Relaxed structures: CuGaO2

In CuGaO2, every Ga atom was replaced by Al, Sc or In. Each began in the structure of CuGaO2, and the atoms and the lattice relaxed within its symmetry.

CuGaO2 (Pna21), relaxed in PBEsol:
{"group": "Pna2_1", "cell": {"a": 5.338, "b": 6.444, "c": 5.423}, "sites": [["Cu", "4a", 0.0453, 0.1737, 0.958], ["Ga", "4a", 0.0847, 0.6208, 0.0164], ["O", "4a", 0.0593, 0.605, 0.6757], ["O", "4a", 0.0773, 0.1299, 0.6035]]}

CuScO2 (Pna21), relaxed in PBEsol:
{"group": "Pna2_1", "cell": {"a": 5.615, "b": 6.22, "c": 5.168}, "sites": [["Cu", "4a", 0.0365, 0.2155, 0.9461], ["O", "4a", 0.0496, 0.8891, 0.127], ["O", "4a", 0.1022, 0.3822, 0.2301], ["Sc", "4a", 0.2107, 0.6379, 0.9504]]}

CuScO2 (Pna21), relaxed in r2SCAN:
{"group": "Pna2_1", "cell": {"a": 5.646, "b": 6.229, "c": 5.236}, "sites": [["Cu", "4a", 0.0377, 0.2152, 0.9457], ["O", "4a", 0.0468, 0.8864, 0.1278], ["O", "4a", 0.1014, 0.3798, 0.2293], ["Sc", "4a", 0.2096, 0.6385, 0.9508]]}

CuInO2 (Pna21), relaxed in PBEsol:
{"group": "Pna2_1", "cell": {"a": 6.041, "b": 6.665, "c": 5.582}, "sites": [["Cu", "4a", 0.0159, 0.1806, 0.9428], ["In", "4a", 0.1023, 0.6284, 0.0285], ["O", "4a", 0.0639, 0.0987, 0.6208], ["O", "4a", 0.0671, 0.6208, 0.6615]]}

CuInO2 (Pna21), relaxed in r2SCAN:
{"group": "Pna2_1", "cell": {"a": 6.067, "b": 6.679, "c": 5.613}, "sites": [["Cu", "4a", 0.0177, 0.182, 0.9431], ["In", "4a", 0.1023, 0.6285, 0.0268], ["O", "4a", 0.063, 0.6197, 0.6635], ["O", "4a", 0.0665, 0.1035, 0.6202]]}

CuScO2 (Pna21), held on the lattice of CuGaO2, relaxed in PBEsol:
{"group": "Pna2_1", "cell": {"a": 5.337, "b": 6.445, "c": 5.423}, "sites": [["Cu", "4a", 0.1287, 0.132, 0.9676], ["O", "4a", 0.0173, 0.1392, 0.6298], ["O", "4a", 0.0586, 0.6301, 0.6508], ["Sc", "4a", 0.1368, 0.6001, 0.0054]]}

CuScO2 (Pna21), held on the lattice of CuGaO2, relaxed in r2SCAN:
{"group": "Pna2_1", "cell": {"a": 5.348, "b": 6.491, "c": 5.423}, "sites": [["Cu", "4a", 0.1315, 0.1317, 0.9683], ["O", "4a", 0.0142, 0.1402, 0.6302], ["O", "4a", 0.0534, 0.6284, 0.6508], ["Sc", "4a", 0.1402, 0.601, 0.0043]]}
